Monoclinic Mn2VPb2O8 from first principles

The starting structure is that of Pb2MnV2O8 (P21/m), with the V on one of its sites replaced by Mn.

Method
VASP relaxed the atoms and the lattice in PBE+U, with PBE PAW potentials (O, V_pv, Mn_pv, Pb_d), a 520 eV cutoff, Gaussian smearing of 0.05 eV, U = 3.25 eV on V d, U = 3.9 eV on Mn d and 3×4×3 k-points along the computed cell's own vectors. r2SCAN was run once at that geometry, with no U, from the same starting spins. The spins are collinear and spin–orbit coupling is left out, so no moment has an orbital part. An atom's moment is the part within a sphere round it, so the atoms' moments needn't add up to the cell's. In a test, such moments on V to Ni lay typically 0.2 to 0.4 μB from measured ordered moments. In a test, a search of spin orders like the one below ended with antiparallel spins for three in four known antiferromagnets, and with parallel ones for seven in eight ferromagnets.

Computing times, on virtual CPUs of a shared server
Method | k-points | Work | Runs | Total CPU time
PBE+U (VASP) | 3×4×3 | 1 cell of 26 atoms, relaxed | 4 | 3.8 h
r2SCAN (VASP) | 3×4×3 | 1 cell of 26 atoms, fixed geometry | 1 | 1.8 h
A total includes any relaxation, mostly from another method's geometry, and further runs for band edges, spin states, other properties or references, whose cells and meshes can differ.

A machine-learned potential finds that the relaxed structure, once disturbed, distorts and gains about 13 meV per atom or more. The PBE+U formation energy is against the pure elements, each relaxed by the same method but with no U on V or Mn. It includes the fitted corrections of Wang et al. (2021) that the Materials Project uses: −0.687 eV for each O, −1.700 eV for each V and −1.668 eV for each Mn. In a test on known compounds, such values lay typically 0.05 eV per atom from measured enthalpies, and over 0.18 in one case of ten. It doesn't show whether the crystal is stable against other compounds.

Structure
The crystal is monoclinic (P21/m). Its 26-atom cell in fractional coordinates:
a, b, c = 7.373, 6.624, 9.19 Å; α, β, γ = 90°, 112.9°, 90°
O 0.203 0.75 0.0334
O 0.797 0.25 0.9666
O 0.5569 0.75 0.0331
O 0.4431 0.25 0.9669
O 0.9434 0.75 0.4872
O 0.0566 0.25 0.5128
O 0.317 0.75 0.4678
O 0.683 0.25 0.5322
O 0.4991 0.5317 0.2783
O 0.5009 0.4683 0.7217
O 0.5009 0.0317 0.7217
O 0.4991 0.9683 0.2783
O 0.975 0.5438 0.2251
O 0.025 0.4562 0.7749
O 0.025 0.0438 0.7749
O 0.975 0.9562 0.2251
V 0.0517 0.75 0.3563
V 0.9483 0.25 0.6437
Mn 0.4452 0.75 0.1655
Mn 0.5548 0.25 0.8345
Mn 0.5 0.5 0.5
Mn 0.5 0 0.5
Pb 0.2416 0.75 0.7694
Pb 0.7584 0.25 0.2306
Pb 0.849 0.75 0.9866
Pb 0.151 0.25 0.0134

Spin moments in μB, in the same order of atoms:
PBE+U: −0.03 −0.03 −0.03 −0.03 0.00 0.00 0.00 0.00 −0.04 −0.04 −0.04 −0.04 0.00 0.00 0.00 0.00 0.08 0.08 2.19 2.19 4.53 4.53 0.01 0.01 0.00 0.00
r2SCAN: 0.03 0.03 0.04 0.04 0.00 0.00 0.02 0.02 0.02 0.02 0.02 0.02 0.01 0.01 0.01 0.01 0.09 0.09 1.95 1.95 4.40 4.40 0.02 0.02 0.00 0.00

Results
Net spin moment of the 26-atom cell: PBE+U gives 14.00 μB, r2SCAN gives 13.99 μB
Formation energy: PBE+U gives −1.805 eV/atom
Volume: PBE+U gives 15.90 Å³ per atom

In PBE+U the state given has parallel spins, and a gap at the computed k-points. Its spins started with sizes of 3 μB on V and 5 μB on Mn. The crystal was first relaxed from a start with parallel spins, and two other patterns of signs were then tried at that geometry. The first state is the one given. The nearest other had antiparallel spins that cancel, and lay within 1 meV per atom of Mn of it, above or below. So small a difference leaves the true order open. The relaxation kept the symmetry of the atoms and their starting spins. Any distortions of under 0.02 Å were then averaged out.